Crystal record: CoRu2Cu (P4/mmm)

This crystal was built from CoNi2Cu (P4/mmm; itself made from Ni by substitution) by replacing Ni by Ru.

PBEsol: plane-wave DFT (VASP), gave the structure
PET-OMat-S: machine-learned potential, relaxed for itself
PW91: all-electron DFT (FLEUR), at the PBEsol geometry

Computing times, on virtual CPUs of a shared server
Method | k-points | One run
PBEsol (VASP) | 10×10×10 | not given
PW91 (FLEUR) | 10×10×10 | 8.6 min on 4 CPUs
PET-OMat-S | n/a | under 1 s on 1 CPU
One run is the wall time to compute the 4-atom cell from scratch, at fixed geometry with those k-points, plus any analysis of its bands, orbitals and charges, which differs between methods.

The plasma energy is the unscreened one, from the bands' slopes on the Fermi surface, which was sampled on a fine grid of its own, and not on the k-mesh. It is not the plasmon's energy, which is shifted by transitions between bands. Among metals that have been measured, Drude fits to optical data mostly come within 10% of such values for simple and noble metals. They are up to about 40% lower for transition metals and their compounds, and lower still for strongly correlated ones. The mean over directions is a root mean square. Bulk CoRu2Cu was computed with parallel spins. At its relaxed geometry under PBEsol, the lower of two antiparallel starts ends within 15 meV per magnetic atom, so the true order is left open.

The crystal is tetragonal, P4/mmm (No. 123), with a = 3.640 Å, c = 3.675 Å. Its sites are Co 1b (0, 0, 1/2); Ru 2f (0, 1/2, 0); Cu 1d (1/2, 1/2, 1/2).

Method | Formation energy (eV/atom) | Spin moment per atom (μB) | Volume per atom (Å³) | Drude plasma energy (mean over directions), in eV
PBEsol | 0.345 | 0.39 | 12.17 | 6.19
PET-OMat-S | 0.327 | n/a | 12.66 | n/a
PW91 | n/a | 0.46 | n/a | n/a

It has no band gap in PBEsol, and the states at the Fermi level are mainly Ru d and Co d. PBEsol in the program Quantum ESPRESSO has no result, as its relaxation didn't settle in 14 steps.

At 0 K, PET-OMat-S finds no imaginary vibration in a supercell of 32 atoms. In PBEsol it is unstable against its elements.